Relaxed structures: Mg10TlIn

Biaxial strain was applied to Mg10TlIn in the (001) plane. Positive strain is tensile. Indices refer to the conventional cell of the ordered crystal (C2). The atoms and the rest of the lattice relaxed, so that the only stress is the imposed one.

Mg10TlIn (C2), relaxed in PBE (VASP):
{"group": "C2", "cell": {"a": 10.926, "b": 5.557, "c": 9.636, "beta": 108.27}, "sites": [["In", "2a", 0, 0.0008, 0], ["Mg", "4c", 0.0017, 0.5001, 0.8352], ["Mg", "4c", 0.0019, 0.0008, 0.3315], ["Mg", "4c", 0.2489, 0.8315, 0.2488], ["Mg", "4c", 0.2496, 0.8352, 0.5837], ["Mg", "4c", 0.2498, 0.8321, 0.917], ["Tl", "2b", 0, 0.4999, 0.5]]}

Mg10TlIn (C2), relaxed in PBEsol (SIESTA):
{"group": "C2", "cell": {"a": 10.839, "b": 5.509, "c": 9.543, "beta": 108.04}, "sites": [["In", "2a", 0, 0.0007, 0], ["Mg", "4c", 0.0015, 0.5002, 0.8347], ["Mg", "4c", 0.0016, 0.0005, 0.332], ["Mg", "4c", 0.2491, 0.8319, 0.2489], ["Mg", "4c", 0.2498, 0.8347, 0.5836], ["Mg", "4c", 0.2498, 0.8324, 0.917], ["Tl", "2b", 0, 0.4997, 0.5]]}

Mg10TlIn (C2), -1.2% biaxial strain in the (001) plane, relaxed in r2SCAN (VASP):
{"group": "C2", "cell": {"a": 10.696, "b": 5.44, "c": 9.586, "beta": 107.47}, "sites": [["In", "2a", 0, 0.9996, 0], ["Mg", "4c", 0.0012, 0.9982, 0.3326], ["Mg", "4c", 0.0012, 0.4981, 0.8356], ["Mg", "4c", 0.2492, 0.8359, 0.2491], ["Mg", "4c", 0.2494, 0.8336, 0.9174], ["Mg", "4c", 0.2496, 0.3353, 0.417], ["Tl", "2b", 0, 0.4984, 0.5]]}

Mg10TlIn (C2), -1.2% biaxial strain in the (001) plane, relaxed in PBE (VASP):
{"group": "C2", "cell": {"a": 10.795, "b": 5.49, "c": 9.724, "beta": 107.87}, "sites": [["In", "2a", 0, 0.9994, 0], ["Mg", "4c", 0.0016, 0.4976, 0.8361], ["Mg", "4c", 0.0018, 0.9983, 0.3322], ["Mg", "4c", 0.2491, 0.8343, 0.2488], ["Mg", "4c", 0.2492, 0.8337, 0.9167], ["Mg", "4c", 0.2498, 0.337, 0.416], ["Tl", "2b", 0, 0.4988, 0.5]]}

Mg10TlIn (C2), -1.2% biaxial strain in the (001) plane, relaxed in PBEsol (SIESTA):
{"group": "C2", "cell": {"a": 10.712, "b": 5.442, "c": 9.63, "beta": 107.73}, "sites": [["In", "2a", 0, 0.9992, 0], ["Mg", "4c", 0.0014, 0.4979, 0.8356], ["Mg", "4c", 0.0017, 0.998, 0.3325], ["Mg", "4c", 0.2492, 0.8345, 0.2488], ["Mg", "4c", 0.2494, 0.8343, 0.9168], ["Mg", "4c", 0.2497, 0.3366, 0.416], ["Tl", "2b", 0, 0.498, 0.5]]}

Mg10TlIn (C2), -2.4% biaxial strain in the (001) plane, relaxed in r2SCAN (VASP):
{"group": "C2", "cell": {"a": 10.566, "b": 5.374, "c": 9.686, "beta": 107.1}, "sites": [["In", "2a", 0, 0.998, 0], ["Mg", "4c", 0.001, 0.9952, 0.3336], ["Mg", "4c", 0.0011, 0.4952, 0.8367], ["Mg", "4c", 0.2486, 0.3376, 0.4166], ["Mg", "4c", 0.2486, 0.8356, 0.917], ["Mg", "4c", 0.2494, 0.8387, 0.2492], ["Tl", "2b", 0, 0.4973, 0.5]]}

Mg10TlIn (C2), -2.4% biaxial strain in the (001) plane, relaxed in PBE (VASP):
{"group": "C2", "cell": {"a": 10.664, "b": 5.424, "c": 9.85, "beta": 107.49}, "sites": [["In", "2a", 0, 0.9976, 0], ["Mg", "4c", 0.0014, 0.4946, 0.8373], ["Mg", "4c", 0.0017, 0.9952, 0.3331], ["Mg", "4c", 0.2484, 0.8358, 0.9162], ["Mg", "4c", 0.2489, 0.3396, 0.4154], ["Mg", "4c", 0.2494, 0.8374, 0.2487], ["Tl", "2b", 0, 0.4971, 0.5]]}

Mg10TlIn (C2), -2.4% biaxial strain in the (001) plane, relaxed in PBEsol (SIESTA):
{"group": "C2", "cell": {"a": 10.582, "b": 5.376, "c": 9.736, "beta": 107.37}, "sites": [["In", "2a", 0, 0.9972, 0], ["Mg", "4c", 0.0013, 0.4951, 0.8366], ["Mg", "4c", 0.0015, 0.9952, 0.3332], ["Mg", "4c", 0.2489, 0.8364, 0.9164], ["Mg", "4c", 0.2491, 0.3391, 0.4156], ["Mg", "4c", 0.2496, 0.8374, 0.2489], ["Tl", "2b", 0, 0.4963, 0.5]]}

Mg10TlIn (C2), -3.6% biaxial strain in the (001) plane, relaxed in r2SCAN (VASP):
{"group": "C2", "cell": {"a": 10.436, "b": 5.308, "c": 9.854, "beta": 106.3}, "sites": [["In", "2a", 0, 0.996, 0], ["Mg", "4c", 0.0005, 0.9915, 0.3341], ["Mg", "4c", 0.0009, 0.4915, 0.8378], ["Mg", "4c", 0.2474, 0.3407, 0.4158], ["Mg", "4c", 0.2476, 0.8382, 0.9164], ["Mg", "4c", 0.2497, 0.8422, 0.249], ["Tl", "2b", 0, 0.4958, 0.5]]}

Mg10TlIn (C2), -3.6% biaxial strain in the (001) plane, relaxed in PBE (VASP):
{"group": "C2", "cell": {"a": 10.533, "b": 5.357, "c": 10.019, "beta": 106.48}, "sites": [["In", "2a", 0, 0.9957, 0], ["Mg", "4c", 0.0011, 0.4914, 0.8377], ["Mg", "4c", 0.0013, 0.9918, 0.3332], ["Mg", "4c", 0.2476, 0.8385, 0.9158], ["Mg", "4c", 0.248, 0.3424, 0.4147], ["Mg", "4c", 0.2497, 0.8408, 0.2485], ["Tl", "2b", 0, 0.4948, 0.5]]}

Mg10TlIn (C2), -3.6% biaxial strain in the (001) plane, relaxed in PBEsol (SIESTA):
{"group": "C2", "cell": {"a": 10.452, "b": 5.31, "c": 9.898, "beta": 106.5}, "sites": [["In", "2a", 0, 0.9949, 0], ["Mg", "4c", 0.001, 0.9919, 0.3333], ["Mg", "4c", 0.0011, 0.4918, 0.837], ["Mg", "4c", 0.2482, 0.8393, 0.9161], ["Mg", "4c", 0.2483, 0.3419, 0.4151], ["Mg", "4c", 0.2498, 0.8406, 0.2487], ["Tl", "2b", 0, 0.4942, 0.5]]}

Mg10TlIn (C2), -3.6% biaxial strain in the (001) plane, other dimensions held, relaxed in r2SCAN (VASP):
{"group": "C2", "cell": {"a": 10.436, "b": 5.308, "c": 9.475, "beta": 107.26}, "sites": [["In", "2a", 0, 0.9984, 0], ["Mg", "4c", 0.001, 0.9961, 0.3332], ["Mg", "4c", 0.0011, 0.4964, 0.8358], ["Mg", "4c", 0.249, 0.3365, 0.4168], ["Mg", "4c", 0.2491, 0.8354, 0.9172], ["Mg", "4c", 0.2494, 0.8378, 0.2493], ["Tl", "2b", 0, 0.4973, 0.5]]}

Mg10TlIn (C2), -3.6% biaxial strain in the (001) plane, other dimensions held, relaxed in PBE (VASP):
{"group": "C2", "cell": {"a": 10.533, "b": 5.357, "c": 9.603, "beta": 107.65}, "sites": [["In", "2a", 0, 0.9983, 0], ["Mg", "4c", 0.0014, 0.4961, 0.8364], ["Mg", "4c", 0.0016, 0.9964, 0.3328], ["Mg", "4c", 0.249, 0.8354, 0.9165], ["Mg", "4c", 0.2493, 0.3379, 0.4159], ["Mg", "4c", 0.2493, 0.8363, 0.249], ["Tl", "2b", 0, 0.4976, 0.5]]}

Mg10TlIn (C2), -3.6% biaxial strain in the (001) plane, other dimensions held, relaxed in PBEsol (SIESTA):
{"group": "C2", "cell": {"a": 10.452, "b": 5.31, "c": 9.51, "beta": 107.42}, "sites": [["In", "2a", 0, 0.9978, 0], ["Mg", "4c", 0.0014, 0.4961, 0.836], ["Mg", "4c", 0.0015, 0.996, 0.3329], ["Mg", "4c", 0.2492, 0.8361, 0.9165], ["Mg", "4c", 0.2493, 0.3379, 0.4159], ["Mg", "4c", 0.2495, 0.8366, 0.2491], ["Tl", "2b", 0, 0.4967, 0.5]]}
